Relaxed structures: Sn3GeO8

In Sn3GeO8, every Sn atom was replaced by Si or Pb. Each began in the structure of Sn3GeO8, and the atoms and the lattice relaxed within its symmetry.

Sn3GeO8 (R-3), relaxed in r2SCAN (our DFT code):
{"group": "R-3", "cell": {"a": 6.998, "c": 8.841}, "sites": [["Ge", "3b", 0, 0, 0.5], ["O", "6c", 0, 0, 0.1481], ["O", "18f", 0.0508, 0.2586, 0.6102], ["Sn", "9d", 0, 0.5, 0.5]]}

Sn3GeO8 (R-3), relaxed in rev-vdW-DF2 (VASP):
{"group": "R-3", "cell": {"a": 7.063, "c": 8.917}, "sites": [["Ge", "3b", 0, 0, 0.5], ["O", "6c", 0, 0, 0.1475], ["O", "18f", 0.0504, 0.2586, 0.6102], ["Sn", "9d", 0, 0.5, 0.5]]}

Sn3GeO8 (R-3), relaxed in MS2 (VASP):
{"group": "R-3", "cell": {"a": 7.016, "c": 8.852}, "sites": [["Ge", "3b", 0, 0, 0.5], ["O", "6c", 0, 0, 0.1491], ["O", "18f", 0.0516, 0.2605, 0.6102], ["Sn", "9d", 0, 0.5, 0.5]]}

Sn3GeO8 (R-3), relaxed in optB88-vdW (SIESTA):
{"group": "R-3", "cell": {"a": 7.162, "c": 9.039}, "sites": [["Ge", "3b", 0, 0, 0.5], ["O", "6c", 0, 0, 0.1463], ["O", "18f", 0.0521, 0.2596, 0.6099], ["Sn", "9d", 0, 0.5, 0.5]]}

Si3GeO8 (R-3), relaxed in r2SCAN (our DFT code):
{"group": "R-3", "cell": {"a": 6.447, "c": 7.62}, "sites": [["Ge", "3b", 0, 0, 0.5], ["O", "6c", 0, 0, 0.1634], ["O", "18f", 0.0387, 0.2829, 0.6172], ["Si", "9d", 0, 0.5, 0.5]]}

Si3GeO8 (R-3), relaxed in rev-vdW-DF2 (VASP):
{"group": "R-3", "cell": {"a": 6.498, "c": 7.67}, "sites": [["Ge", "3b", 0, 0, 0.5], ["O", "6c", 0, 0, 0.1639], ["O", "18f", 0.0386, 0.2835, 0.6174], ["Si", "9d", 0, 0.5, 0.5]]}

Si3GeO8 (R-3), relaxed in MS2 (VASP):
{"group": "R-3", "cell": {"a": 6.47, "c": 7.601}, "sites": [["Ge", "3b", 0, 0, 0.5], ["O", "6c", 0, 0, 0.1653], ["O", "18f", 0.0388, 0.285, 0.6175], ["Si", "9d", 0, 0.5, 0.5]]}

Si3GeO8 (R-3), relaxed in optB88-vdW (SIESTA):
{"group": "R-3", "cell": {"a": 6.563, "c": 7.71}, "sites": [["Ge", "3b", 0, 0, 0.5], ["O", "6c", 0, 0, 0.1646], ["O", "18f", 0.0374, 0.2848, 0.6179], ["Si", "9d", 0, 0.5, 0.5]]}

Pb3GeO8 (R-3), relaxed in PBEsol (our DFT code):
{"group": "R-3", "cell": {"a": 7.28, "c": 9.243}, "sites": [["Ge", "3b", 0, 0, 0.5], ["O", "6c", 0, 0, 0.1408], ["O", "18f", 0.0579, 0.2519, 0.6072], ["Pb", "9d", 0, 0.5, 0.5]]}

Pb3GeO8 (R-3), relaxed in rev-vdW-DF2 (VASP):
{"group": "R-3", "cell": {"a": 7.337, "c": 9.315}, "sites": [["Ge", "3b", 0, 0, 0.5], ["O", "6c", 0, 0, 0.1399], ["O", "18f", 0.0558, 0.2507, 0.6074], ["Pb", "9d", 0, 0.5, 0.5]]}

Pb3GeO8 (R-3), relaxed in MS2 (VASP):
{"group": "R-3", "cell": {"a": 7.299, "c": 9.239}, "sites": [["Ge", "3b", 0, 0, 0.5], ["O", "6c", 0, 0, 0.1413], ["O", "18f", 0.0578, 0.253, 0.607], ["Pb", "9d", 0, 0.5, 0.5]]}

Pb3GeO8 (R-3), held on the lattice of Sn3GeO8, relaxed in r2SCAN (our DFT code):
{"group": "R-3", "cell": {"a": 6.998, "c": 8.841}, "sites": [["Ge", "3b", 0, 0, 0.5], ["O", "6c", 0, 0, 0.138], ["O", "18f", 0.0493, 0.2488, 0.6091], ["Pb", "9d", 0, 0.5, 0.5]]}

Pb3GeO8 (R-3), held on the lattice of Sn3GeO8, relaxed in PBEsol (our DFT code):
{"group": "R-3", "cell": {"a": 7.018, "c": 8.861}, "sites": [["Ge", "3b", 0, 0, 0.5], ["O", "6c", 0, 0, 0.1372], ["O", "18f", 0.0492, 0.2492, 0.609], ["Pb", "9d", 0, 0.5, 0.5]]}

Pb3GeO8 (R-3), held on the lattice of Sn3GeO8, relaxed in rev-vdW-DF2 (VASP):
{"group": "R-3", "cell": {"a": 7.064, "c": 8.917}, "sites": [["Ge", "3b", 0, 0, 0.5], ["O", "6c", 0, 0, 0.1367], ["O", "18f", 0.0477, 0.2482, 0.6091], ["Pb", "9d", 0, 0.5, 0.5]]}

Pb3GeO8 (R-3), held on the lattice of Sn3GeO8, relaxed in MS2 (VASP):
{"group": "R-3", "cell": {"a": 7.015, "c": 8.852}, "sites": [["Ge", "3b", 0, 0, 0.5], ["O", "6c", 0, 0, 0.1364], ["O", "18f", 0.0491, 0.2498, 0.6088], ["Pb", "9d", 0, 0.5, 0.5]]}
